Orthorhombic RuNi3 from first principles

The starting structure is that of Ni3Fe (Pmmn), with Fe replaced by Ru.

Structure relaxed by PBEsol in the program Quantum ESPRESSO. Relaxed separately: the machine-learned potential PET-OMat-S.

Computing times, on virtual CPUs of a shared server
Method | k-points | One run
PBEsol (Quantum ESPRESSO) | 9×8×9 | 3.6 min on 8 CPUs
PET-OMat-S | n/a | under 1 s on 1 CPU
One run is the wall time to compute the 8-atom cell from scratch, at fixed geometry with those k-points, plus any analysis of its bands, orbitals and charges, which differs between methods.

The density of states is a broadened average over interpolated bands, and can be 20% or more from the value at the Fermi level itself. The properties listed below are for a state with no moment on Ni.

Orthorhombic, Pmmn (No. 59, origin choice 1), with a = 4.104 Å, b = 5.013 Å, c = 4.323 Å
Ni 2a (0, 0, 0.833), 4e (0, 0.249, 0.336)
Ru 2b (1/2, 0, 0.163)

Formation energy (eV/atom): PBEsol gives 0.116, PET-OMat-S gives 0.110
Volume per atom (Å³): PBEsol gives 11.12, PET-OMat-S gives 11.62
Bulk modulus (GPa): PET-OMat-S gives 188
Density of states at E_F (states/eV per atom): PBEsol gives 1.79

It has no band gap in PBEsol, and the states at the Fermi level are mainly Ni d and Ru d.

At 0 K, PET-OMat-S finds no imaginary vibration in a supercell of 64 atoms. In PBEsol it is unstable against its elements.